Crystal record: MgTi2Cu3 (P4/mmm)

This crystal was modelled from MgTi2Pd3 (P4/mmm) by replacing Pd by Cu.

The DFT code relaxed the cell in r2SCAN, with the DFT code's soft PAW datasets, plane waves to 500 eV, Gaussian smearing of 0.1 eV. A copy was also relaxed with the hybrid HSE06 and PBEsol.

Computing times, on virtual CPUs of a shared Intel Xeon server
Method | k-points | One run
r2SCAN | 14×14×4 | 3 min on 1 CPU
PBEsol | 14×14×4 | 1.8 min on 1 CPU
r2SCAN+D3(BJ) | 14×14×4 | 72 s on 2 CPUs
HSE06 | 11×11×3 | 74 s on 8 CPUs
PBEsol+DMFT (w2dynamics) | 16×16×6 | not given
One run is the wall time to compute the 6-atom cell from scratch, at fixed geometry with those k-points, plus any analysis of its bands, orbitals and charges, which differs between methods. DMFT's k-points and times are for primitive cells, which can have fewer atoms, and one run covers its bands and all the iterations of its loop.

The cell's proportions changed by 27% as it relaxed. r2SCAN tends to overstate a metal's moments. HSE06 tends to make a metal's bands too wide and its moments too large, so a GGA is often nearer to measurement. Bulk MgTi2Cu3 was computed with parallel spins. At its relaxed geometry under PBEsol, one antiparallel start ends within 15 meV per magnetic atom, so the true order is left open. That test may not hold for r2SCAN, which finds much larger moments.

data_MgTi2Cu3
_symmetry_space_group_name_H-M 'P4/mmm'
_symmetry_Int_Tables_number 123
_cell_length_a 3.058
_cell_length_b 3.058
_cell_length_c 9.407
_cell_angle_alpha 90
_cell_angle_beta 90
_cell_angle_gamma 90
loop_
_atom_site_label
_atom_site_fract_x
_atom_site_fract_y
_atom_site_fract_z
Mg1 0 0 0
Ti1 0 0 0.3369
Cu1 0.5 0.5 0.5
Cu2 0.5 0.5 0.1798

At 0 K, r2SCAN finds no imaginary vibration at the zone centre.

Property | r2SCAN | HSE06 | PBEsol
Formation energy (eV/atom) | −0.085 | −0.064 | −0.066
Spin moment per atom (μB) | 0.28 | 0.36 | 0.20
Volume per atom (Å³) | 14.66 | 14.96 | 14.42
Bulk modulus (GPa) | n/a | n/a | 111

It has no band gap in r2SCAN, and the states at the Fermi level are mainly Ti d. It has none in HSE06 either. The machine-learned potential SevenNet-l3i5 has no result, as it relaxes the parent to another structure. Dynamical mean-field theory (PBEsol+DMFT in w2dynamics; U = 3.7 eV and J = 0.57 eV on Ti d) describes the paramagnet at 600 K. Such results depend on U and J. The paramagnet is a Fermi liquid. It has a mass enhancement of 1.4 and no large unscreened d moment.